Relaxed structures: CaCu4In

One point defect at a time was put into CaCu4In: In-on-Cu antisite; In vacancy; N interstitial. The perfect cell has 24 atoms. Its lattice was held, and the atoms relaxed.

A neutral In-on-Cu antisite in CaCu4In (F-43m), 24-atom cell, relaxed in r2SCAN:
{"group": "R3m", "cell": {"a": 10.162, "c": 12.446}, "sites": [["Ca", "3a", 0, 0, 0.0045], ["Ca", "9b", 0.0083, 0.5041, 0.9994], ["Cu", "9b", 0.0008, 0.5004, 0.6246], ["Cu", "9b", 0.0857, 0.1714, 0.7969], ["Cu", "9b", 0.1698, 0.0849, 0.4524], ["Cu", "18c", 0.084, 0.4165, 0.792], ["In", "3a", 0, 0, 0.2487], ["In", "3a", 0, 0, 0.6239], ["In", "9b", 0.1719, 0.3438, 0.5837]]}

A neutral In-on-Cu antisite in CaCu4In (F-43m), 24-atom cell, relaxed in PBEsol:
{"group": "R3m", "cell": {"a": 10.092, "c": 12.36}, "sites": [["Ca", "3a", 0, 0, 0.0044], ["Ca", "9b", 0.008, 0.504, 0.9994], ["Cu", "9b", 0.0008, 0.5004, 0.6247], ["Cu", "9b", 0.0855, 0.171, 0.797], ["Cu", "9b", 0.1695, 0.0848, 0.4524], ["Cu", "18c", 0.084, 0.4165, 0.7919], ["In", "3a", 0, 0, 0.2486], ["In", "3a", 0, 0, 0.624], ["In", "9b", 0.172, 0.3439, 0.5837]]}

A neutral In vacancy in CaCu4In (F-43m), 24-atom cell, relaxed in r2SCAN:
{"group": "P-43m", "cell": {"a": 7.186}, "sites": [["Ca", "4e", 0.2711, 0.2711, 0.7289], ["Cu", "4e", 0.1232, 0.1232, 0.1232], ["Cu", "12i", 0.1141, 0.3671, 0.3671], ["In", "3d", 0, 0, 0.5]]}

A neutral In vacancy in CaCu4In (F-43m), 24-atom cell, relaxed in PBEsol:
{"group": "P-43m", "cell": {"a": 7.136}, "sites": [["Ca", "4e", 0.2696, 0.2696, 0.7304], ["Cu", "4e", 0.1235, 0.1235, 0.1235], ["Cu", "12i", 0.1153, 0.3679, 0.3679], ["In", "3d", 0, 0, 0.5]]}

A neutral N interstitial in CaCu4In (F-43m), 24-atom cell, relaxed in r2SCAN:
{"group": "R3m", "cell": {"a": 10.162, "c": 12.446}, "sites": [["Ca", "3a", 0, 0, 0.48], ["Ca", "9b", 0.0252, 0.5126, 0.5019], ["Cu", "3a", 0, 0, 0.1269], ["Cu", "9b", 0.0114, 0.5057, 0.1203], ["Cu", "9b", 0.0845, 0.169, 0.2846], ["Cu", "9b", 0.1791, 0.0895, 0.969], ["Cu", "18c", 0.0859, 0.4166, 0.2885], ["In", "3a", 0, 0, 0.7088], ["In", "9b", 0.0066, 0.5033, 0.7527], ["N", "3a", 0, 0, 0.8772]]}

A neutral N interstitial in CaCu4In (F-43m), 24-atom cell, relaxed in PBEsol:
{"group": "R3m", "cell": {"a": 10.092, "c": 12.36}, "sites": [["Ca", "3a", 0, 0, 0.4801], ["Ca", "9b", 0.0242, 0.5121, 0.5017], ["Cu", "3a", 0, 0, 0.1267], ["Cu", "9b", 0.01, 0.505, 0.1207], ["Cu", "9b", 0.0844, 0.1687, 0.285], ["Cu", "9b", 0.179, 0.0895, 0.9689], ["Cu", "18c", 0.0857, 0.4164, 0.2884], ["In", "3a", 0, 0, 0.7087], ["In", "9b", 0.0061, 0.503, 0.7523], ["N", "3a", 0, 0, 0.8776]]}
